NbTiPtSe6 (P3m1)

NbTiPtSe6 was modelled from HfTiPtSe6 (P3m1; itself made from HfSe2 by substitution) by replacing Hf by Nb.

Structure relaxed by r2SCAN+D3(BJ) in our DFT code. Also run on that structure: the hybrid HISS (our DFT code). Relaxed separately: the hybrid HSE06+D3(BJ) (our DFT code) and rVV10 (our DFT code).

Computing times, on virtual CPUs of a shared AMD EPYC server
Method | k-points | One run
r2SCAN+D3(BJ) (our DFT code) | 11×11×2 | 91 s on 1 CPU
rVV10 (our DFT code) | 11×11×2 | 65 s on 1 CPU
r2SCAN (VASP) | 11×11×2 | not given
HISS (our DFT code) | 10×10×2 | 78 s on 8 CPUs
HSE06+D3(BJ) (our DFT code) | 10×10×2 | 66 s on 8 CPUs
PBEsol+DMFT (w2dynamics) | 10×10×2 | not given
One run is the wall time to compute the 9-atom cell from scratch, at fixed geometry with those k-points, plus any analysis of its bands, orbitals and charges, which differs between methods. DMFT's k-points and times are for primitive cells, which can have fewer atoms, and one run covers its bands and all the iterations of its loop.

HSE06+D3(BJ) (our DFT code): In tests on layered crystals, this functional made a layer's own lattice about 1% too small, and put the layers about 3% too close. HSE06+D3(BJ) tends to make a metal's bands too wide and its moments too large, so a GGA is often nearer to measurement. HISS tends to make a metal's bands too wide and its moments too large, so a GGA is often nearer to measurement. HISS is a doubly range-separated hybrid on PBE, with exact exchange only at middle range. The density of states is a broadened average over interpolated bands, and can be 20% or more from the value at the Fermi level itself.

Formation energy (eV/atom): r2SCAN+D3(BJ) gives −0.886, HSE06+D3(BJ) gives −0.863, rVV10 gives −0.716
Volume per atom (Å³): r2SCAN+D3(BJ) gives 22.03, HSE06+D3(BJ) gives 20.33, rVV10 gives 22.78
Bulk modulus (GPa): rVV10 gives 42
Density of states at E_F (states/eV per atom): r2SCAN+D3(BJ) gives 0.36, HSE06+D3(BJ) gives 0.29, rVV10 gives 0.44, HISS gives 0.26
Shear modulus (GPa): rVV10 gives 24
Highest phonon at Γ (cm⁻¹): r2SCAN+D3(BJ) gives 310, rVV10 gives 279

It has no band gap in r2SCAN+D3(BJ), and the states at the Fermi level are mainly Nb d, Ti d and Se p. It has none in HISS or HSE06+D3(BJ) either. Dynamical mean-field theory (PBEsol+DMFT in w2dynamics; U = 3 eV and J = 0.48 eV on Nb d; U = 3.7 eV and J = 0.57 eV on Ti d; a static U of 3 eV on Se p) describes the paramagnet at 600 K. Such results depend on U and J, and some true Mott insulators stay metals. The paramagnet is a Fermi liquid. It has a mass enhancement of 1.1 and no large unscreened d moment.

At 0 K, r2SCAN+D3(BJ) finds no imaginary vibration at the zone centre.

Trigonal, P3m1 (No. 156), with a = 3.585 Å, c = 17.814 Å
Ti 1a (0, 0, 0.9954)
Se 1c (2/3, 1/3, 0.2463), 1b (1/3, 2/3, 0.0798), 1c (2/3, 1/3, 0.5910), 1b (1/3, 2/3, 0.4262), 1c (2/3, 1/3, 0.9112), 1b (1/3, 2/3, 0.7455)
Nb 1a (0, 0, 0.3363)
Pt 1a (0, 0, 0.6683)